Computed properties of Mo2FeCoIr4 (Pmmm)

Mo2FeCoIr4 was derived from NbFeIr2 (P4/mmm) by replacing Nb by Mo, then making a 1 + 1 superlattice of Fe and Co (100) planes.

Our DFT code relaxed the cell in r2SCAN, with our DFT code's soft PAW datasets, plane waves to 500 eV, Gaussian smearing of 0.1 eV. A copy was also relaxed with the hybrid HSE06 (our DFT code), PBEsol (our DFT code) and the machine-learned potential MACE-MPA-0.

Computing times, on virtual CPUs of a shared AMD EPYC server
Method | k-points | One run
r2SCAN (our DFT code) | 11×11×5 | 98 s on 1 CPU
r2SCAN (VASP) | 11×11×5 | not given
PBEsol (our DFT code) | 11×11×5 | 57 s on 1 CPU
r2SCAN (our DFT code, second run) | 11×11×5 | 60 s on 1 CPU
HSE06 (our DFT code) | 10×10×5 | 72 s on 8 CPUs
MACE-MPA-0 | n/a | under 1 s on 1 CPU
One run is the wall time to compute the 8-atom cell from scratch, at fixed geometry with those k-points, plus any analysis of its bands, orbitals and charges, which differs between methods.

The properties listed below are for a state with no moment on Co or Fe. HSE06 tends to make a metal's bands too wide and its moments too large, so a GGA is often nearer to measurement. The density of states is a broadened average over interpolated bands, and can be 20% or more from the value at the Fermi level itself.

data_Mo2FeCoIr4
_symmetry_space_group_name_H-M 'Pmmm'
_symmetry_Int_Tables_number 47
_cell_length_a 3.752
_cell_length_b 3.789
_cell_length_c 7.585
_cell_angle_alpha 90
_cell_angle_beta 90
_cell_angle_gamma 90
loop_
_atom_site_label
_atom_site_fract_x
_atom_site_fract_y
_atom_site_fract_z
Co1 0 0.5 0.5
Fe1 0 0.5 0
Mo1 0 0 0.2478
Ir1 0.5 0.5 0.2494
Ir2 0.5 0 0.5
Ir3 0.5 0 0

Property | r2SCAN | HSE06 | PBEsol | MACE-MPA-0
Formation energy (eV/atom) | −0.086 | 0.091 | −0.198 | −0.165
Volume per atom (Å³) | 13.48 | 13.28 | 13.31 | 13.82
Bulk modulus (GPa) | n/a | n/a | 342 | 307
Density of states within 0.4 eV of E_F (states/eV per atom) | 0.80 | 0.58 | 0.87 | n/a
Shear modulus (GPa) | n/a | n/a | 205 | 183
Debye temperature from elasticity (K) | n/a | n/a | 488 | 464

It has no band gap in r2SCAN, and the states at the Fermi level are mainly Mo d and Ir d. It has none in HSE06 either.

At 0 K, PBEsol finds no imaginary vibration at the zone centre.